Relaxed structures: In3GaN4

In In3GaN4, every In atom was replaced by Al or Y. Each began in the structure of In3GaN4, and the atoms and the lattice relaxed within its symmetry.

In3GaN4 (P-4m2), relaxed in PBEsol (VASP):
{"group": "P-4m2", "cell": {"a": 3.429, "c": 9.792}, "sites": [["Ga", "1b", 0.5, 0.5, 0], ["In", "1c", 0.5, 0.5, 0.5], ["In", "2e", 0, 0, 0.2361], ["N", "2g", 0, 0.5, 0.1035], ["N", "2g", 0, 0.5, 0.6319]]}

In3GaN4 (P-4m2), relaxed in LDA (GPAW):
{"group": "P-4m2", "cell": {"a": 3.401, "c": 9.696}, "sites": [["Ga", "1b", 0.5, 0.5, 0], ["In", "1c", 0.5, 0.5, 0.5], ["In", "2e", 0, 0, 0.2378], ["N", "2g", 0, 0.5, 0.1067], ["N", "2g", 0, 0.5, 0.6311]]}

Al3GaN4 (P-4m2), relaxed in PBEsol (VASP):
{"group": "P-4m2", "cell": {"a": 3.12, "c": 8.795}, "sites": [["Al", "1c", 0.5, 0.5, 0.5], ["Al", "2e", 0, 0, 0.2536], ["Ga", "1b", 0.5, 0.5, 0], ["N", "2g", 0, 0.5, 0.1317], ["N", "2g", 0, 0.5, 0.6234]]}

Al3GaN4 (P-4m2), relaxed in LDA (GPAW):
{"group": "P-4m2", "cell": {"a": 3.109, "c": 8.764}, "sites": [["Al", "1c", 0.5, 0.5, 0.5], ["Al", "2e", 0, 0, 0.255], ["Ga", "1b", 0.5, 0.5, 0], ["N", "2g", 0, 0.5, 0.1344], ["N", "2g", 0, 0.5, 0.6226]]}

Y3GaN4 (P-4m2), relaxed in PBEsol (VASP):
{"group": "P-4m2", "cell": {"a": 3.601, "c": 9.895}, "sites": [["Ga", "1b", 0.5, 0.5, 0], ["N", "2g", 0, 0.5, 0.0953], ["N", "2g", 0, 0.5, 0.6366], ["Y", "1c", 0.5, 0.5, 0.5], ["Y", "2e", 0, 0, 0.2276]]}

Y3GaN4 (P-4m2), relaxed in LDA (GPAW):
{"group": "P-4m2", "cell": {"a": 3.564, "c": 9.872}, "sites": [["Ga", "1b", 0.5, 0.5, 0], ["N", "2g", 0, 0.5, 0.0983], ["N", "2g", 0, 0.5, 0.6355], ["Y", "1c", 0.5, 0.5, 0.5], ["Y", "2e", 0, 0, 0.2297]]}

Y3GaN4 (P-4m2), held on the lattice of In3GaN4, relaxed in PBEsol (VASP):
{"group": "P-4m2", "cell": {"a": 3.429, "c": 9.792}, "sites": [["Ga", "1b", 0.5, 0.5, 0], ["N", "2g", 0, 0.5, 0.0941], ["N", "2g", 0, 0.5, 0.6363], ["Y", "1c", 0.5, 0.5, 0.5], ["Y", "2e", 0, 0, 0.2281]]}

Y3GaN4 (P-4m2), held on the lattice of In3GaN4, relaxed in LDA (GPAW):
{"group": "P-4m2", "cell": {"a": 3.401, "c": 9.696}, "sites": [["Ga", "1b", 0.5, 0.5, 0], ["N", "2g", 0, 0.5, 0.0979], ["N", "2g", 0, 0.5, 0.6352], ["Y", "1c", 0.5, 0.5, 0.5], ["Y", "2e", 0, 0, 0.2305]]}
